Relaxed structures: SrCo2O3

In SrCo2O3, a fraction x of the Sr atoms was replaced by Ba. Every composition used one cell of 12 atoms with 2 of these sites, and the atoms and the lattice relaxed.

SrCo2O3 (Cmmm), spin-polarized, relaxed in r2SCAN+rVV10 (doubtful: the cells may be in different spin or electronic states, so their differences needn't come from the stated change):
{"group": "Cmmm", "cell": {"a": 3.845, "b": 11.341, "c": 3.526}, "sites": [["Co", "4j", 0, 0.3361, 0.5], ["O", "2c", 0, 0.5, 0.5], ["O", "4j", 0, 0.1737, 0.5], ["Sr", "2a", 0, 0, 0]]}

SrCo2O3 (Cmmm), spin-polarized, relaxed in HSE06:
{"group": "Cmmm", "cell": {"a": 3.863, "b": 11.346, "c": 3.582}, "sites": [["Co", "4j", 0, 0.3356, 0.5], ["O", "2c", 0, 0.5, 0.5], ["O", "4j", 0, 0.1736, 0.5], ["Sr", "2a", 0, 0, 0]]}

SrCo2O3 (Cmmm), spin-polarized, relaxed in HISS:
{"group": "Cmmm", "cell": {"a": 3.86, "b": 11.337, "c": 3.549}, "sites": [["Co", "4j", 0, 0.3354, 0.5], ["O", "2c", 0, 0.5, 0.5], ["O", "4j", 0, 0.173, 0.5], ["Sr", "2a", 0, 0, 0]]}

BaSrCo4O6 (C2/m), spin-polarized, unstable to distortion according to a learned potential, relaxed in r2SCAN:
{"group": "C2/m", "cell": {"a": 7.725, "b": 7.596, "c": 6.02, "beta": 108.75}, "sites": [["Ba", "2a", 0, 0, 0], ["Co", "8j", 0.1679, 0.2545, 0.673], ["O", "4e", 0.25, 0.25, 0], ["O", "8j", 0.0883, 0.2683, 0.3515], ["Sr", "2b", 0, 0.5, 0]]}

BaSrCo4O6 (C2/m), spin-polarized, unstable to distortion according to a learned potential, relaxed in PBEsol (doubtful):
{"group": "C2/m", "cell": {"a": 7.437, "b": 7.725, "c": 5.943, "beta": 108.45}, "sites": [["Ba", "2a", 0, 0, 0], ["Co", "8j", 0.1681, 0.252, 0.6794], ["O", "4e", 0.25, 0.25, 0], ["O", "8j", 0.0895, 0.2695, 0.3515], ["Sr", "2b", 0, 0.5, 0]]}

BaSrCo4O6 (C2/m), spin-polarized, unstable to distortion according to a learned potential, relaxed in r2SCAN+rVV10:
{"group": "C2/m", "cell": {"a": 7.707, "b": 7.508, "c": 6.009, "beta": 108.74}, "sites": [["Ba", "2a", 0, 0, 0], ["Co", "8j", 0.1678, 0.2546, 0.6729], ["O", "4e", 0.25, 0.25, 0], ["O", "8j", 0.0883, 0.2687, 0.3513], ["Sr", "2b", 0, 0.5, 0]]}

BaSrCo4O6 (C2/m), spin-polarized, unstable to distortion according to a learned potential, relaxed in HSE06:
{"group": "C2/m", "cell": {"a": 7.761, "b": 7.566, "c": 6.033, "beta": 108.78}, "sites": [["Ba", "2a", 0, 0, 0], ["Co", "8j", 0.1678, 0.2535, 0.6717], ["O", "4e", 0.25, 0.25, 0], ["O", "8j", 0.0874, 0.2642, 0.3489], ["Sr", "2b", 0, 0.5, 0]]}

BaSrCo4O6 (C2/m), spin-polarized, unstable to distortion according to a learned potential, relaxed in HISS:
{"group": "C2/m", "cell": {"a": 7.761, "b": 7.499, "c": 6.033, "beta": 108.77}, "sites": [["Ba", "2a", 0, 0, 0], ["Co", "8j", 0.1677, 0.2534, 0.6713], ["O", "4e", 0.25, 0.25, 0], ["O", "8j", 0.0871, 0.263, 0.3479], ["Sr", "2b", 0, 0.5, 0]]}

BaCo2O3 (P2/m), spin-polarized, relaxed in r2SCAN:
{"group": "P2/m", "cell": {"a": 3.868, "b": 3.998, "c": 6.023, "beta": 108.68}, "sites": [["Ba", "1a", 0, 0, 0], ["Co", "2n", 0.3371, 0.5, 0.6743], ["O", "1e", 0.5, 0.5, 0], ["O", "2n", 0.1777, 0.5, 0.3552]]}

BaCo2O3 (P2/m), spin-polarized, relaxed in PBEsol (doubtful: it relaxed to a cell whose proportions differ from the given one's by over 8%):
{"group": "P2/m", "cell": {"a": 3.731, "b": 4.055, "c": 5.957, "beta": 108.23}, "sites": [["Ba", "1a", 0, 0, 0], ["Co", "2n", 0.341, 0.5, 0.6821], ["O", "1e", 0.5, 0.5, 0], ["O", "2n", 0.1773, 0.5, 0.3545]]}

BaCo2O3 (started in P2/m), spin-polarized, relaxed in r2SCAN+rVV10:
{"group": "Cmmm", "cell": {"a": 3.86, "b": 11.389, "c": 3.951}, "sites": [["Ba", "2a", 0, 0, 0], ["Co", "4j", 0, 0.3371, 0.5], ["O", "2c", 0, 0.5, 0.5], ["O", "4j", 0, 0.1774, 0.5]]}

BaCo2O3 (P2/m), spin-polarized, relaxed in HSE06:
{"group": "P2/m", "cell": {"a": 3.882, "b": 3.974, "c": 6.032, "beta": 108.76}, "sites": [["Ba", "1a", 0, 0, 0], ["Co", "2n", 0.3365, 0.5, 0.673], ["O", "1e", 0.5, 0.5, 0], ["O", "2n", 0.1765, 0.5, 0.3529]]}

BaCo2O3 (P2/m), spin-polarized, relaxed in HISS:
{"group": "P2/m", "cell": {"a": 3.881, "b": 3.941, "c": 6.029, "beta": 108.75}, "sites": [["Ba", "1a", 0, 0, 0], ["Co", "2n", 0.3363, 0.5, 0.6725], ["O", "1e", 0.5, 0.5, 0], ["O", "2n", 0.176, 0.5, 0.3518]]}
